NbIrCuAl (P42/mmc)

This crystal was built from NbIrCuAl (F-43m) by rearranging the Al and Nb atoms into a pattern of space group P42/mmc.

Method
The geometry is from r2SCAN (VASP, 500 eV cutoff) under symmetry constraints. Single-point runs followed with the hybrid HSE06 (VASP) and PBEsol+SOC (VASP). Values from PBEsol (VASP) follow a separate relaxation.

Computing times, on virtual CPUs of a shared Intel Xeon server
Method | k-points | One run
r2SCAN (VASP) | 8×8×7 | not given
PBEsol (VASP) | 8×8×7 | not given
PBEsol+SOC (VASP) | 8×8×7 | not given
SCAN (VASP) | 8×8×7 | not given
OFR2 (VASP) | 8×8×7 | not given
HSE06 (VASP) | 8×8×6 | not given
PBEsol+DMFT (w2dynamics) | 8×8×6 | 8.8 min on 8 CPUs
One run is the wall time to compute the 8-atom cell from scratch, at fixed geometry with those k-points, plus any analysis of its bands, orbitals and charges, which differs between methods. HSE06 (VASP) takes its exact exchange from every second k-point along each axis. DMFT's k-points and times are for primitive cells, which can have fewer atoms, and one run covers its bands and all the iterations of its loop.

Optical values are for the mean permittivity over polarisations, from direct transitions, broadened by 0.1 eV or more, and lack excitons, local fields and phonons. They have a k-mesh of their own (12×12×12), which can leave them a few per cent off. Free electrons have Gaussian fillings of 0.2 eV here, and an assumed damping of 0.1 eV. In tests on known metals, the reflectance of orange or red light was typically 5 points off, but up to 30 in coloured ones such as copper and gold. In tests on known crystals, the index and extinction at 193 nm were typically 0.1 off, and at times 0.6. HSE06 tends to make a metal's bands too wide and its moments too large, so a GGA is often nearer to measurement. The density of states is a broadened average over interpolated bands, and can be 20% or more from the value at the Fermi level itself.

Structure
The crystal is tetragonal (P42/mmc). Its primitive cell in POSCAR format:
NbIrCuAl
1.0
3.1785 0 3.1785
3.1785 0 -3.1785
0 5.8171 0
Al Nb Cu Ir
2 2 2 2
Direct
0 0 0.5
0 0 0
0.5 0.5 0
0.5 0.5 0.5
0.5 0 0.25
0 0.5 0.75
0.5 0 0.75
0 0.5 0.25

Properties
Property | r2SCAN | HSE06 | PBEsol | PBEsol+SOC
Formation energy (eV/atom) | −0.405 | n/a | −0.342 | n/a
Volume per atom (Å³) | 14.69 | n/a | 14.50 | n/a
Reflectance at 589 nm (%) | 50.3 | n/a | 49.8 | n/a
Refractive index at 589 nm | 3.61 | n/a | 3.27 | n/a
Extinction coefficient at 193 nm | 2.58 | n/a | 2.60 | n/a
Density of states at E_F (states/eV per atom) | 0.47 | 0.28 | 0.55 | 0.55

It has no band gap in r2SCAN. It has none in HSE06 either. Dynamical mean-field theory (PBEsol+DMFT in w2dynamics; U = 3 eV and J = 0.48 eV on Nb d) describes the paramagnet at 600 K. Such results depend on U and J. The paramagnet is a Fermi liquid. It has a mass enhancement of 1.1 and no large unscreened d moment.

Stability
At 0 K, the machine-learned potential PET-OMat-S finds it unstable, with imaginary vibration at the zone centre (down to 78i cm⁻¹).